Rh3NiZn4 (P4/mmm)

The starting structure is a calculated one from the Alexandria database (agm005945179).

How was it computed?
Our DFT code relaxed the cell in r2SCAN, with our DFT code's soft PAW datasets, plane waves to 500 eV, Gaussian smearing of 0.1 eV. A copy was also relaxed with the hybrid HSE06 (our DFT code) and PBEsol (our DFT code).

Computing times, on virtual CPUs of a shared AMD EPYC server
Method | k-points | One run
r2SCAN (our DFT code) | 12×12×3 | 47 s on 1 CPU
r2SCAN (VASP) | 12×12×3 | not given
PBEsol (our DFT code) | 12×12×3 | 31 s on 1 CPU
r2SCAN+rVV10 (our DFT code) | 12×12×3 | 32 s on 1 CPU
HSE06 (our DFT code) | 10×10×3 | 38 s on 6 CPUs
One run is the wall time to compute the 8-atom cell from scratch, at fixed geometry with those k-points, plus any analysis of its bands, orbitals and charges, which differs between methods.

The properties listed below are for a state with no moment on Ni. The resistivity is only the part that phonons cause in a perfect, ordered crystal, by the Boltzmann equation with harmonic phonons and no thermal expansion. In tests, half of 74 compounds measured 1.1 to 2 times r2SCAN's value, or 1.2 to 2.1 times PBEsol's, in part from their defects. A quarter measured more, carbides often several times as much, and a few about a third less than was computed. The mean over directions is the inverse of the mean conductivity, and is near a polycrystal's value. HSE06 tends to make a metal's bands too wide and its moments too large, so a GGA is often nearer to measurement.

Where are the atoms?
The crystal is tetragonal (P4/mmm). Its primitive cell in extended XYZ format, in Å:
8
Lattice="2.9674 0 0 0 2.9674 0 0 0 11.6994" pbc="T T T"
Ni 0 0 0
Zn 1.484 1.484 1.359
Zn 1.484 1.484 10.34
Zn 1.484 1.484 4.347
Zn 1.484 1.484 7.353
Rh 0 0 5.85
Rh 0 0 2.829
Rh 0 0 8.87

What does the calculation predict?
Property | Method and value
Formation energy (eV/atom) | r2SCAN gives −0.396, HSE06 gives −0.479, PBEsol gives −0.354
Volume per atom (Å³) | r2SCAN gives 12.88, HSE06 gives 13.02, PBEsol gives 12.73
Resistivity from phonons at 300 K (mean over directions), in μΩ cm | PBEsol gives 6.09
Bulk modulus (GPa) | PBEsol gives 193

It has no band gap in r2SCAN, and the states at the Fermi level are mainly Rh d. It has none in HSE06 either.

What is known of its stability?
At 0 K, PBEsol finds no imaginary vibration in a supercell of 256 atoms.